Relaxed structures: As2Se3

Sheets with different numbers of (100) layers were taken from layered As2Se3, stacked as in the bulk. Each sheet stands free in vacuum, and its atoms and in-plane lattice relaxed.

As2Se3 (C2/m), relaxed in PBE+D3(BJ) (GPAW):
{"group": "C2/m", "cell": {"a": 13.203, "b": 3.746, "c": 9.259, "beta": 96.11}, "sites": [["As", "4i", 0.1146, 0.5, 0.4451], ["As", "4i", 0.1997, 0, 0.1388], ["Se", "4i", 0.0296, 0, 0.2872], ["Se", "4i", 0.1243, 0.5, 0.963], ["Se", "4i", 0.2211, 0, 0.6591]]}
